Relaxed structures: Hf5C4N

Films of Hf5C4N were cut with (001), (100) or (110) faces. Each has the bulk's composition, and bare surfaces. Indices refer to the conventional cell of the ordered crystal (I4/m). On the cubic axes of the simpler crystal in which C and N aren't told apart, (001) is of the type {100}, (100) is of the type {310} and (110) is of the type {210}. The in-plane lattice was held at the bulk's, and all atoms relaxed.

The (100) surface of Hf5C4N (I4/m), 10.9 Å film, relaxed in r2SCAN:
30
Lattice="7.3061 0 0 0 4.6159 0 0 0 23.1774" pbc="T T F"
C 6.768 0 6.506
Hf 6.791 2.308 6.547
C 1.5 2.308 7.243
Hf 1.483 0 7.353
N 3.59 0 8.017
Hf 3.569 2.308 8.055
Hf 5.806 0 8.54
C 5.834 2.308 8.534
C 0.727 0 9.412
Hf 0.71 2.308 9.468
C 2.924 2.308 10.117
Hf 2.91 0 10.186
C 5.127 0 10.835
Hf 5.107 2.308 10.833
Hf 0 0 11.589
N 0 2.308 11.589
C 2.179 0 12.342
Hf 2.199 2.308 12.344
Hf 4.396 0 12.992
C 4.382 2.308 13.06
Hf 6.596 2.308 13.709
C 6.579 0 13.766
Hf 1.5 0 14.637
C 1.472 2.308 14.644
Hf 3.737 2.308 15.123
N 3.716 0 15.16
Hf 5.823 0 15.825
C 5.806 2.308 15.935
Hf 0.515 2.308 16.63
C 0.538 0 16.672

The (100) surface of Hf5C4N (I4/m), 10.9 Å film, relaxed in PBEsol:
30
Lattice="7.2569 0 0 0 4.5858 0 0 0 23.1774" pbc="T T F"
C 6.713 0 6.536
Hf 6.729 2.293 6.579
C 1.484 2.293 7.263
Hf 1.477 0 7.378
N 3.568 0 8.028
Hf 3.552 2.293 8.072
Hf 5.768 0 8.574
C 5.799 2.293 8.562
C 0.722 0 9.425
Hf 0.703 2.293 9.48
C 2.903 2.293 10.129
Hf 2.889 0 10.191
C 5.093 0 10.837
Hf 5.075 2.293 10.839
Hf 0 0 11.589
N 0 2.293 11.589
C 2.164 0 12.34
Hf 2.182 2.293 12.339
Hf 4.368 0 12.986
C 4.354 2.293 13.049
Hf 6.553 2.293 13.697
C 6.535 0 13.752
Hf 1.489 0 14.603
C 1.458 2.293 14.615
N 3.689 0 15.149
Hf 3.705 2.293 15.105
Hf 5.78 0 15.799
C 5.773 2.293 15.914
C 0.544 0 16.641
Hf 0.527 2.293 16.598

The (110) surface of Hf5C4N (I4/m), 10.3 Å film, relaxed in r2SCAN:
20
Lattice="5.6583 0.0005 0 -1.8831 4.2143 0 0 0 22.2493" pbc="T T F"
C 3.665 1.638 6.545
Hf 2.714 3.741 6.616
Hf 1.965 0.878 7.635
C 1.011 2.979 7.55
Hf -0.906 2.123 8.439
N 3.77 4.212 8.426
C 2.834 1.267 9.577
Hf 1.887 3.371 9.631
Hf 0.935 0.418 10.65
C -0.005 2.525 10.593
Hf 3.781 1.69 11.6
C 2.839 3.796 11.657
Hf 0.947 2.951 12.619
C 1.882 0.841 12.672
N -0.936 2.11 13.824
Hf 3.739 4.199 13.811
Hf 2.752 1.23 14.614
C 1.823 3.342 14.699
Hf 0.119 2.581 15.633
C 1.052 0.47 15.704

The (110) surface of Hf5C4N (I4/m), 10.3 Å film, relaxed in PBEsol:
20
Lattice="5.6204 0 0 -1.8708 4.1868 0 0 0 22.2493" pbc="T T F"
C 3.649 1.631 6.571
Hf 2.717 3.725 6.646
C 1.005 2.96 7.563
Hf 1.947 0.87 7.655
Hf -0.9 2.109 8.475
N 3.746 4.185 8.462
C 2.817 1.259 9.587
Hf 1.881 3.352 9.638
Hf 0.93 0.416 10.641
C -0.005 2.509 10.595
Hf 3.755 1.678 11.609
C 2.819 3.771 11.655
Hf 0.933 2.928 12.611
C 1.868 0.835 12.662
N -0.931 2.095 13.787
Hf 3.714 4.171 13.774
Hf 2.738 1.224 14.594
C 1.809 3.32 14.686
Hf 0.097 2.555 15.603
C 1.036 0.463 15.678
